Tetragonal Sn5OSe4 from first principles

This crystal was built from Pb5OS4 (I4/mmm; itself made from PbS by substitution) by replacing Pb by Ca, then replacing S by Se, then replacing Ca by Sn.

Method
Structure relaxed by PBEsol in the program VASP. Relaxed separately: the machine-learned potential SevenNet-l3i5.

Computing times, on virtual CPUs of a shared server
Method | k-points | One run
PBEsol (VASP) | 7×7×7 | 3.8 min on 2 CPUs
SevenNet-l3i5 | n/a | under 1 s on 1 CPU
One run is the wall time to compute the 10-atom cell from scratch, at fixed geometry with those k-points, plus any analysis of its bands, orbitals and charges, which differs between methods.

A machine-learned potential finds that this structure, once disturbed, distorts and gains at least 121 meV per atom.

Structure
data_Sn5OSe4
_symmetry_space_group_name_H-M 'I4/mmm'
_symmetry_Int_Tables_number 139
_cell_length_a 4.12
_cell_length_b 4.12
_cell_length_c 28.725
_cell_angle_alpha 90
_cell_angle_beta 90
_cell_angle_gamma 90
loop_
_atom_site_label
_atom_site_fract_x
_atom_site_fract_y
_atom_site_fract_z
O1 0 0 0.5
Se1 0 0 0.0994
Se2 0 0 0.3032
Sn1 0 0 0.4201
Sn2 0 0 0
Sn3 0 0 0.2009

Stability
At 0 K, SevenNet-l3i5 finds it unstable, with imaginary vibration at the zone centre (down to 163i cm⁻¹).

Properties
Method | Formation energy (eV/atom) | Volume per atom (Å³)
PBEsol | −0.461 | 24.38
SevenNet-l3i5 | −0.442 | 26.01

It has no band gap in PBEsol.